Computed properties of LiFeBr2I2 (C2)

This crystal was modelled from CuFeBr2I2 (C2) by replacing Cu by Li.

Method
We optimised the atoms and lattice with plane-wave HSE06, keeping the symmetry. For comparison we relaxed it with r2SCAN.

Computing times, on virtual CPUs of a shared AMD EPYC server
Method | k-points | One run
HSE06 | 5×5×3 | 58 s on 12 CPUs
r2SCAN | 5×5×3 | 2.2 min on 2 CPUs
r2SCAN+rVV10 | 5×5×3 | 70 s on 12 CPUs
HISS | 3×3×2 | 1.8 min on 4 CPUs
One run is the wall time to compute the 12-atom cell from scratch, at fixed geometry with those k-points, plus any analysis of its bands, orbitals and charges, which differs between methods. Semilocal runs correct the energies, forces and stresses of HISS for a coarse k-mesh, and a single run's time leaves them out.

Spin-orbit coupling is left out of the properties listed below, though the crystal holds I. The formation energy's elemental references include the Br2 molecule and the I2 molecule. Bulk LiFeBr2I2 was computed with one antiparallel order, which can lower its symmetry. At its relaxed geometry under PBEsol, the parallel order ends about 25 meV per magnetic atom higher, and no other order was tried.

Structure
The crystal is monoclinic (C2). Its 12-atom cell in fractional coordinates:
a, b, c = 6.394, 6.604, 11.21 Å; α, β, γ = 90°, 90°, 90.75°
Fe 0 0.5 0.7385
Fe 0.5 0 0.2385
Li 0 0 0.0082
Li 0.5 0.5 0.5082
Br 0.7207 0.7986 0.1198
Br 0.2793 0.2014 0.1198
Br 0.2207 0.2986 0.6198
Br 0.7793 0.7014 0.6198
I 0.7693 0.2701 0.8673
I 0.2307 0.7299 0.8673
I 0.2693 0.7701 0.3673
I 0.7307 0.2299 0.3673

Properties
Property | Method and value
Band gap (eV) | HSE06 gives 2.64, r2SCAN gives 1.50
Formation energy (eV/atom) | HSE06 gives −1.005, r2SCAN gives −1.015
Volume per atom (Å³) | HSE06 gives 39.44, r2SCAN gives 36.23

In HSE06 the gap is nearly direct. PBEsol in a DFT program disagrees on the band gap, giving 0.79 eV. PBEsol+DMFT in the program w2dynamics has no result, as it moved more charge than its fixed density allows.

Stability
At 0 K, the machine-learned potential MACE-MPA-0 finds no imaginary vibration in a supercell of 48 atoms.